Relaxed structures: Ga7BAs4Sb4

One point defect at a time was put into Ga7BAs4Sb4: Ga vacancy (site 1 of 7); As-on-Sb antisite (site 2 of 4). The perfect cell has 32 atoms. Its lattice was held, and the atoms relaxed.

A neutral Ga vacancy (site 1 of 7) in Ga7BAs4Sb4 (P1), 32-atom cell, relaxed in r2SCAN:
31
Lattice="6.7577 2.0525 0.0012 0.0008 -8.2126 -0.0006 -4.3027 2.0526 -14.0217" pbc="T T T"
Sb -1.85 -2.059 -13.635
Sb -2.295 2.061 -13.598
Ga -1.162 -4.188 -12.246
Ga -1.314 0.068 -12.169
Sb 1.543 -4.147 -12.044
Sb 1.278 0.026 -11.828
Ga 2.001 -2.109 -10.385
Ga 1.975 2.111 -10.306
As -2.293 -4.104 -10.04
As -2.362 -0.016 -9.963
Ga -1.703 -6.153 -8.783
Ga -1.666 -2.07 -8.789
As 0.714 -2.074 -8.241
As 0.666 2.063 -8.199
Ga 1.16 -0.012 -6.895
Ga 1.139 -4.101 -6.839
Sb 3.755 -4.105 -6.488
Sb 3.771 -0.009 -6.515
Ga 4.37 -2.045 -5.021
Ga 4.389 2.041 -5.042
As 0.066 -4.098 -4.566
As 0.094 -0.011 -4.624
B 0.656 -6.145 -3.596
B 0.623 -2.048 -3.571
As 2.716 -6.159 -3.174
As 2.705 -2.044 -3.156
Ga 3.546 -4.102 -2.015
Ga 3.413 0.008 -1.927
Sb 6.187 -4.331 -1.647
Sb 6.134 0.239 -1.589
Ga 6.653 -2.052 -0.254

A neutral Ga vacancy (site 1 of 7) in Ga7BAs4Sb4 (P1), 32-atom cell, relaxed in PBEsol:
31
Lattice="6.7375 2.0433 -0.0021 0.0012 -8.1772 -0.0009 -4.283 2.0434 -13.9808" pbc="T T T"
Sb -1.841 -2.053 -13.592
Sb -2.341 2.055 -13.616
Ga -1.17 -4.202 -12.224
Ga -1.317 0.099 -12.158
Sb 1.527 -4.138 -12.091
Sb 1.274 0.032 -11.807
Ga 1.973 -2.126 -10.382
Ga 1.954 2.129 -10.292
As -2.305 -4.091 -10.027
As -2.363 -0.008 -9.948
Ga -1.702 -6.123 -8.759
Ga -1.664 -2.061 -8.777
As 0.714 -2.071 -8.22
As 0.666 2.061 -8.171
Ga 1.161 -0.012 -6.873
Ga 1.131 -4.082 -6.794
Sb 3.749 -4.089 -6.462
Sb 3.771 -0.009 -6.498
Ga 4.378 -2.036 -4.99
Ga 4.394 2.03 -5.006
As 0.116 -0.009 -4.585
As 0.083 -4.081 -4.506
B 0.664 -6.141 -3.582
B 0.642 -2.026 -3.548
As 2.711 -6.141 -3.156
As 2.711 -2.03 -3.138
Ga 3.549 -4.091 -2.003
Ga 3.445 0.01 -1.905
Sb 6.191 -4.351 -1.628
Sb 6.158 0.282 -1.564
Ga 6.628 -2.044 -0.272

A neutral As-on-Sb antisite (site 2 of 4) in Ga7BAs4Sb4 (P1), 32-atom cell, relaxed in r2SCAN:
32
Lattice="6.7577 2.0525 0.0012 0.0008 -8.2126 -0.0006 -4.3027 2.0526 -14.0217" pbc="T T T"
Sb -1.836 2.033 -13.659
Sb -1.871 -2.037 -13.642
Ga -1.32 -4.11 -12.182
Ga -1.288 0 -12.151
Sb 1.274 -4.129 -11.847
Sb 1.289 0.019 -11.828
Ga 1.96 -2.061 -10.377
Ga 1.935 2.058 -10.318
As -2.381 -4.112 -9.996
As -2.395 0.004 -9.985
Ga -1.715 -6.16 -8.783
Ga -1.715 -2.053 -8.794
As 0.666 -2.056 -8.237
As 0.655 2.051 -8.184
Ga 1.124 -4.092 -6.854
Ga 1.143 -0.02 -6.861
Sb 3.746 -4.106 -6.506
Sb 3.764 -0.006 -6.505
Ga 4.391 2.056 -5.062
Ga 4.376 -2.06 -5.046
As 0.091 -4.103 -4.564
As 0.094 -0.011 -4.575
B 0.692 -6.184 -3.595
B 0.634 -2.021 -3.494
As 2.771 -6.173 -3.176
As 2.742 -2.038 -3.145
Ga 3.494 -4.106 -2.012
Ga 3.624 0.003 -1.995
Sb 6.135 -4.108 -1.698
As 6.159 0.007 -1.728
Ga 6.661 -1.95 -0.261
Ga -0.074 -0.097 -0.267

A neutral As-on-Sb antisite (site 2 of 4) in Ga7BAs4Sb4 (P1), 32-atom cell, relaxed in PBEsol:
32
Lattice="6.7375 2.0433 -0.0021 0.0012 -8.1772 -0.0009 -4.283 2.0434 -13.9808" pbc="T T T"
Sb -1.858 -2.027 -13.61
Sb -1.824 2.022 -13.632
Ga -1.311 -4.094 -12.148
Ga -1.277 0.001 -12.113
Sb 1.277 -4.115 -11.825
Sb 1.295 0.022 -11.803
Ga 1.957 -2.054 -10.347
Ga 1.933 2.051 -10.281
As -2.369 -4.095 -9.966
As -2.383 0.004 -9.953
Ga -1.698 -6.133 -8.753
Ga -1.7 -2.045 -8.765
As 0.676 -2.048 -8.209
As 0.665 2.043 -8.149
Ga 1.122 -4.071 -6.82
Ga 1.143 -0.022 -6.828
Sb 3.741 -4.087 -6.486
Sb 3.76 -0.007 -6.484
Ga 4.374 -2.052 -5.016
Ga 4.389 2.048 -5.036
As 0.1 -4.085 -4.53
As 0.102 -0.012 -4.544
B 0.686 -6.157 -3.598
B 0.626 -2.017 -3.499
As 2.75 -6.147 -3.175
As 2.718 -2.029 -3.144
Ga 3.483 -4.088 -2.019
Ga 3.615 0.002 -2.005
Sb 6.116 -4.09 -1.713
As 6.138 0.005 -1.75
Ga 6.636 -1.938 -0.274
Ga -0.08 -0.101 -0.278
